Relaxed structures: Cd4S3Se

In Cd4S3Se, one Cd atom in 24 (site 1 of 8) was replaced by Al, Ga or In. All runs used one cell of 48 atoms, in which the atoms and the lattice relaxed.

Al substituting for Cd (site 1 of 8) in Cd4S3Se (R3m), 1 in 24, relaxed in r2SCAN:
48
Lattice="-0.0006 -7.2717 0.0004 -6.2966 3.6354 -0.0008 2.0963 -1.2103 -27.3803" pbc="T T T"
S -4.2 2.425 -25.184
S -0.003 -4.846 -24.972
S -2.102 -1.211 -24.972
Cd -4.201 -2.421 -24.168
Cd -0.005 -2.423 -24.167
Cd -2.1 1.212 -24.168
Se -4.2 -2.445 -21.539
Se 0.017 -2.412 -21.538
Se -2.12 1.224 -21.539
Cd -2.084 -3.625 -20.514
Cd -4.2 -0.019 -20.514
Cd -0.018 0.011 -20.513
S -2.097 -3.633 -17.987
S -4.199 -0.004 -17.987
S -0.005 0.003 -17.986
Cd -4.199 2.424 -17.165
Cd -0.002 -4.847 -17.148
Cd -2.101 -1.211 -17.148
Se -0.001 -4.845 -14.501
Se -2.102 -1.212 -14.501
Se -4.197 2.423 -14.513
Cd -4.201 -2.428 -13.502
Cd 0.002 -2.419 -13.502
Cd -2.1 1.213 -13.502
S -4.202 -2.426 -10.959
S -0.001 -2.419 -10.959
S -2.097 1.211 -10.959
Cd -2.1 -3.635 -10.158
Cd -4.199 0 -10.158
Cd -0.001 0.001 -10.136
S -2.1 -3.635 -7.597
S -4.199 0 -7.598
S -0.001 0.001 -7.571
Cd -0.001 -4.839 -6.796
Cd -2.107 -1.216 -6.796
Cd -4.191 2.42 -6.797
S -0.001 -4.808 -4.215
S -2.134 -1.231 -4.216
S -4.164 2.404 -4.217
Cd -4.241 -2.448 -3.452
Cd -0.001 -2.375 -3.451
Cd -2.057 1.188 -3.452
S -4.402 -2.542 -0.832
S 0 -2.189 -0.832
S -1.896 1.094 -0.832
Cd -2.099 -3.636 -0.116
Cd -4.198 0 -0.117
Al 0 0 -0.088

Al substituting for Cd (site 1 of 8) in Cd4S3Se (R3m), 1 in 24, relaxed in PBEsol:
48
Lattice="-0.0006 -7.2063 0.0006 -6.24 3.6027 -0.0011 2.0764 -1.1988 -27.1507" pbc="T T T"
S -4.164 2.404 -24.955
S -0.004 -4.802 -24.758
S -2.084 -1.199 -24.759
Cd -4.164 -2.399 -23.963
Cd -0.005 -2.4 -23.962
Cd -2.083 1.202 -23.963
Se -4.163 -2.423 -21.356
Se 0.016 -2.39 -21.355
Se -2.101 1.213 -21.356
Cd -2.066 -3.592 -20.337
Cd -4.162 -0.018 -20.337
Cd -0.019 0.011 -20.336
S -2.079 -3.6 -17.833
S -4.162 -0.003 -17.833
S -0.006 0.003 -17.832
Cd -0.002 -4.803 -17.005
Cd -2.082 -1.2 -17.006
Cd -4.162 2.403 -17.021
Se -0.002 -4.802 -14.38
Se -2.083 -1.201 -14.38
Se -4.16 2.402 -14.391
Cd -4.163 -2.406 -13.385
Cd 0.001 -2.398 -13.385
Cd -2.082 1.202 -13.385
S -4.165 -2.404 -10.866
S -0.001 -2.398 -10.866
S -2.079 1.2 -10.866
Cd -2.081 -3.602 -10.072
Cd -4.162 0 -10.073
Cd -0.002 0.001 -10.053
S -2.082 -3.602 -7.535
S -4.162 0 -7.536
S -0.001 0.001 -7.511
Cd -0.002 -4.796 -6.742
Cd -2.088 -1.204 -6.743
Cd -4.155 2.399 -6.744
S -0.001 -4.767 -4.187
S -2.113 -1.219 -4.187
S -4.129 2.384 -4.188
Cd -4.201 -2.425 -3.429
Cd -0.001 -2.356 -3.429
Cd -2.041 1.179 -3.429
S -4.341 -2.506 -0.836
S 0 -2.194 -0.835
S -1.9 1.097 -0.835
Cd -2.081 -3.603 -0.109
Cd -4.16 0 -0.11
Al 0 0 -0.092

Al substituting for Cd (site 1 of 8) in Cd4S3Se (R3m), 1 in 24, relaxed in HSE06:
48
Lattice="0 -7.2815 -0.0001 -6.306 3.6408 0.0002 2.1026 -1.214 -27.4299" pbc="T T T"
S -4.204 2.427 -25.228
S 0 -4.855 -25.008
S -2.102 -1.214 -25.008
Cd -4.204 -2.424 -24.205
Cd -0.002 -2.429 -24.205
Cd -2.099 1.212 -24.205
Se -4.204 -2.448 -21.572
Se 0.018 -2.417 -21.572
Se -2.119 1.224 -21.572
Cd -2.087 -3.632 -20.551
Cd -4.204 -0.017 -20.551
Cd -0.014 0.008 -20.55
S -2.098 -3.639 -18.02
S -4.204 -0.004 -18.02
S -0.003 0.002 -18.019
Cd 0.001 -4.854 -17.181
Cd -2.102 -1.214 -17.18
Cd -4.203 2.427 -17.194
Se 0 -4.853 -14.528
Se -2.103 -1.215 -14.528
Se -4.202 2.426 -14.537
Cd -4.205 -2.431 -13.532
Cd 0.003 -2.424 -13.532
Cd -2.102 1.214 -13.532
S -4.206 -2.429 -10.984
S 0.001 -2.424 -10.984
S -2.1 1.212 -10.984
Cd -2.101 -3.641 -10.179
Cd -4.204 -0.001 -10.179
Cd 0 0 -10.161
S -2.102 -3.641 -7.615
S -4.204 0 -7.615
S 0 0 -7.593
Cd 0 -4.847 -6.81
Cd -2.109 -1.218 -6.81
Cd -4.197 2.423 -6.811
S 0 -4.818 -4.227
S -2.134 -1.232 -4.227
S -4.172 2.409 -4.227
Cd -4.245 -2.451 -3.456
Cd 0 -2.38 -3.456
Cd -2.061 1.19 -3.456
S -4.407 -2.544 -0.832
S 0 -2.193 -0.833
S -1.9 1.097 -0.833
Cd -2.102 -3.641 -0.102
Cd -4.204 0 -0.102
Al 0 0 -0.088

Ga substituting for Cd (site 1 of 8) in Cd4S3Se (R3m), 1 in 24, relaxed in r2SCAN:
48
Lattice="-0.0006 -7.2752 0.0003 -6.2997 3.6371 -0.0006 2.098 -1.2113 -27.3832" pbc="T T T"
S -4.202 2.426 -25.144
S -0.003 -4.849 -24.972
S -2.102 -1.211 -24.972
Cd -4.202 -2.42 -24.167
Cd -0.006 -2.426 -24.166
Cd -2.099 1.212 -24.167
Se -4.202 -2.443 -21.531
Se 0.014 -2.415 -21.531
Se -2.117 1.222 -21.531
Cd -2.087 -3.629 -20.514
Cd -4.201 -0.016 -20.514
Cd -0.016 0.009 -20.513
S -2.098 -3.635 -17.984
S -4.201 -0.003 -17.984
S -0.004 0.002 -17.983
Cd -2.101 -1.212 -17.15
Cd -4.201 2.425 -17.164
Cd -0.001 -4.849 -17.15
Se -0.001 -4.848 -14.502
Se -2.102 -1.213 -14.502
Se -4.199 2.424 -14.512
Cd -4.202 -2.429 -13.506
Cd 0.002 -2.422 -13.506
Cd -2.101 1.213 -13.506
S -4.203 -2.427 -10.963
S 0 -2.422 -10.963
S -2.099 1.212 -10.963
Cd -2.1 -3.637 -10.16
Cd -4.201 0 -10.16
Cd -0.001 0.001 -10.144
S -2.101 -3.637 -7.602
S -4.201 0 -7.602
S -0.001 0 -7.583
Cd -0.001 -4.843 -6.797
Cd -2.106 -1.216 -6.797
Cd -4.195 2.422 -6.798
S -0.001 -4.821 -4.226
S -2.126 -1.227 -4.226
S -4.175 2.411 -4.227
Cd -4.232 -2.443 -3.446
Cd 0 -2.389 -3.446
Cd -2.069 1.194 -3.446
S -4.364 -2.52 -0.844
S 0 -2.236 -0.844
S -1.937 1.118 -0.844
Cd -2.1 -3.638 -0.124
Cd -4.2 0 -0.125
Ga 0 0 -0.095

Ga substituting for Cd (site 1 of 8) in Cd4S3Se (R3m), 1 in 24, relaxed in PBEsol:
48
Lattice="-0.0006 -7.2094 0.0004 -6.2425 3.6041 -0.0009 2.0779 -1.1997 -27.1547" pbc="T T T"
S -4.165 2.405 -24.919
S -0.004 -4.804 -24.76
S -2.085 -1.2 -24.761
Cd -4.165 -2.399 -23.964
Cd -0.006 -2.402 -23.963
Cd -2.082 1.202 -23.964
Se -4.164 -2.421 -21.35
Se 0.014 -2.393 -21.35
Se -2.099 1.212 -21.35
Cd -2.069 -3.596 -20.337
Cd -4.164 -0.016 -20.338
Cd -0.016 0.009 -20.337
S -2.08 -3.602 -17.831
S -4.163 -0.003 -17.831
S -0.004 0.003 -17.83
Cd -0.002 -4.805 -17.008
Cd -2.083 -1.201 -17.008
Cd -4.163 2.403 -17.021
Se -0.001 -4.804 -14.382
Se -2.083 -1.202 -14.382
Se -4.161 2.403 -14.392
Cd -4.164 -2.406 -13.389
Cd 0.001 -2.4 -13.389
Cd -2.082 1.202 -13.389
S -4.165 -2.405 -10.871
S -0.001 -2.4 -10.871
S -2.08 1.201 -10.871
Cd -2.082 -3.604 -10.075
Cd -4.163 0 -10.075
Cd -0.001 0.001 -10.06
S -2.082 -3.604 -7.54
S -4.163 0 -7.54
S -0.001 0.001 -7.523
Cd -0.001 -4.8 -6.743
Cd -2.087 -1.204 -6.743
Cd -4.158 2.4 -6.744
S -0.001 -4.779 -4.196
S -2.105 -1.215 -4.196
S -4.139 2.39 -4.197
Cd -4.192 -2.42 -3.423
Cd -0.001 -2.369 -3.422
Cd -2.052 1.185 -3.422
S -4.306 -2.486 -0.847
S -0.001 -2.237 -0.846
S -1.938 1.119 -0.846
Cd -2.081 -3.605 -0.118
Cd -4.162 0 -0.118
Ga 0 0 -0.098

Ga substituting for Cd (site 1 of 8) in Cd4S3Se (R3m), 1 in 24, relaxed in HSE06:
48
Lattice="0.0001 -7.2853 0 -6.3093 3.6427 0.0001 2.1033 -1.2143 -27.4382" pbc="T T T"
S -4.206 2.428 -25.19
S 0 -4.857 -25.015
S -2.103 -1.214 -25.015
Cd -4.206 -2.423 -24.206
Cd -0.005 -2.431 -24.206
Cd -2.098 1.211 -24.206
Se -4.206 -2.446 -21.567
Se 0.015 -2.42 -21.567
Se -2.118 1.223 -21.567
Cd -2.09 -3.635 -20.552
Cd -4.206 -0.015 -20.552
Cd -0.012 0.007 -20.552
S -2.1 -3.641 -18.019
S -4.206 -0.003 -18.019
S -0.002 0.001 -18.018
Cd 0 -4.857 -17.184
Cd -2.103 -1.214 -17.184
Cd -4.206 2.428 -17.195
Se 0 -4.856 -14.531
Se -2.104 -1.215 -14.531
Se -4.205 2.428 -14.538
Cd -4.207 -2.431 -13.537
Cd 0.002 -2.426 -13.537
Cd -2.103 1.214 -13.537
S -4.208 -2.43 -10.99
S 0.001 -2.426 -10.99
S -2.101 1.213 -10.99
Cd -2.103 -3.643 -10.183
Cd -4.206 0 -10.183
Cd 0 0 -10.171
S -2.103 -3.643 -7.621
S -4.206 0 -7.621
S 0 0 -7.606
Cd 0 -4.851 -6.815
Cd -2.108 -1.217 -6.815
Cd -4.201 2.426 -6.816
S 0 -4.83 -4.239
S -2.126 -1.227 -4.239
S -4.183 2.415 -4.24
Cd -4.236 -2.446 -3.457
Cd 0 -2.394 -3.457
Cd -2.073 1.197 -3.457
S -4.368 -2.522 -0.848
S 0 -2.241 -0.848
S -1.941 1.121 -0.848
Cd -2.103 -3.643 -0.111
Cd -4.206 0 -0.111
Ga 0 0 -0.093

In substituting for Cd (site 1 of 8) in Cd4S3Se (R3m), 1 in 24, relaxed in r2SCAN (doubtful: two programs disagree under PBEsol):
48
Lattice="-0.0005 -7.296 0.0003 -6.3178 3.6476 -0.0005 2.1041 -1.2148 -27.4961" pbc="T T T"
S -4.214 2.433 -25.068
S -0.002 -4.863 -25.045
S -2.108 -1.215 -25.046
Cd -4.214 -2.406 -24.198
Cd -0.024 -2.444 -24.197
Cd -2.086 1.204 -24.198
Se -4.214 -2.439 -21.56
Se 0.005 -2.428 -21.56
Se -2.114 1.22 -21.56
Cd -2.101 -3.644 -20.554
Cd -4.213 -0.007 -20.554
Cd -0.008 0.004 -20.554
S -2.106 -3.647 -18.022
S -4.213 -0.001 -18.022
S -0.002 0.001 -18.022
Cd -0.001 -4.863 -17.202
Cd -2.107 -1.216 -17.203
Cd -4.213 2.432 -17.207
Se -0.001 -4.863 -14.552
Se -2.107 -1.216 -14.552
Se -4.212 2.432 -14.555
Cd -4.213 -2.433 -13.565
Cd 0 -2.431 -13.565
Cd -2.107 1.216 -13.565
S -4.213 -2.432 -11.021
S -0.001 -2.431 -11.02
S -2.106 1.216 -11.021
Cd -2.107 -3.648 -10.223
Cd -4.213 0 -10.223
Cd -0.001 0 -10.221
S -2.107 -3.648 -7.663
S -4.213 0 -7.663
S -0.001 0 -7.66
Cd -0.001 -4.863 -6.874
Cd -2.107 -1.216 -6.874
Cd -4.212 2.432 -6.874
S -0.001 -4.86 -4.303
S -2.11 -1.218 -4.303
S -4.209 2.43 -4.303
Cd -4.216 -2.434 -3.533
Cd -0.001 -2.427 -3.532
Cd -2.102 1.214 -3.533
S -4.233 -2.444 -0.933
S 0 -2.408 -0.933
S -2.086 1.204 -0.933
Cd -2.106 -3.648 -0.088
Cd -4.212 0 -0.088
In 0 0 -0.104

In substituting for Cd (site 1 of 8) in Cd4S3Se (R3m), 1 in 24, relaxed in PBEsol (doubtful: two programs disagree under PBEsol):
48
Lattice="-0.0006 -7.2296 0.0004 -6.2601 3.6143 -0.0009 2.0839 -1.2031 -27.2615" pbc="T T T"
S -0.003 -4.818 -24.831
S -2.09 -1.203 -24.832
S -4.177 2.411 -24.843
Cd -4.177 -2.383 -23.993
Cd -0.025 -2.421 -23.992
Cd -2.067 1.194 -23.993
Se -4.176 -2.417 -21.377
Se 0.004 -2.405 -21.377
Se -2.095 1.21 -21.377
Cd -2.082 -3.61 -20.376
Cd -4.175 -0.007 -20.376
Cd -0.009 0.005 -20.375
S -2.088 -3.614 -17.867
S -4.175 0 -17.867
S -0.002 0.001 -17.867
Cd -0.002 -4.819 -17.057
Cd -2.088 -1.204 -17.058
Cd -4.175 2.41 -17.062
Se -0.001 -4.819 -14.429
Se -2.088 -1.205 -14.429
Se -4.174 2.41 -14.433
Cd -4.175 -2.411 -13.445
Cd 0 -2.409 -13.445
Cd -2.088 1.205 -13.445
S -4.175 -2.41 -10.926
S -0.001 -2.409 -10.925
S -2.088 1.205 -10.926
Cd -2.088 -3.614 -10.135
Cd -4.175 0 -10.135
Cd -0.001 0.001 -10.132
S -2.088 -3.614 -7.598
S -4.175 0 -7.599
S -0.001 0.001 -7.596
Cd -0.001 -4.818 -6.815
Cd -2.089 -1.205 -6.816
Cd -4.174 2.41 -6.816
S -0.001 -4.815 -4.268
S -2.091 -1.207 -4.268
S -4.171 2.408 -4.269
Cd -4.179 -2.412 -3.505
Cd -0.001 -2.404 -3.504
Cd -2.083 1.203 -3.505
S -4.186 -2.417 -0.931
S -0.001 -2.396 -0.931
S -2.075 1.198 -0.931
Cd -2.087 -3.615 -0.085
Cd -4.174 0 -0.086
In 0 0 -0.101

In substituting for Cd (site 1 of 8) in Cd4S3Se (R3m), 1 in 24, relaxed in HSE06:
48
Lattice="0 -7.3055 0 -6.3268 3.6528 0.0001 2.1091 -1.2177 -27.544" pbc="T T T"
S 0 -4.87 -25.086
S -2.109 -1.218 -25.086
S -4.218 2.435 -25.118
Cd -4.218 -2.409 -24.236
Cd -0.023 -2.448 -24.236
Cd -2.086 1.204 -24.236
Se -4.218 -2.442 -21.595
Se 0.006 -2.432 -21.595
Se -2.115 1.221 -21.595
Cd -2.103 -3.649 -20.591
Cd -4.218 -0.007 -20.591
Cd -0.006 0.003 -20.591
S -2.108 -3.652 -18.055
S -4.218 -0.001 -18.055
S -0.001 0 -18.055
Cd 0 -4.87 -17.233
Cd -2.109 -1.218 -17.233
Cd -4.218 2.435 -17.237
Se 0 -4.87 -14.577
Se -2.109 -1.218 -14.577
Se -4.217 2.435 -14.58
Cd -4.218 -2.436 -13.593
Cd 0.001 -2.435 -13.593
Cd -2.109 1.218 -13.593
S -4.218 -2.436 -11.043
S 0 -2.435 -11.043
S -2.109 1.217 -11.043
Cd -2.109 -3.653 -10.243
Cd -4.218 0 -10.243
Cd 0 0 -10.241
S -2.109 -3.653 -7.679
S -4.218 0 -7.679
S 0 0 -7.676
Cd 0 -4.869 -6.886
Cd -2.11 -1.218 -6.886
Cd -4.217 2.435 -6.886
S 0 -4.866 -4.311
S -2.113 -1.22 -4.31
S -4.214 2.433 -4.311
Cd -4.223 -2.438 -3.537
Cd 0 -2.429 -3.537
Cd -2.104 1.215 -3.537
S -4.246 -2.451 -0.93
S 0 -2.403 -0.93
S -2.081 1.201 -0.93
Cd -2.109 -3.653 -0.082
Cd -4.218 0 -0.082
In 0 0 -0.099
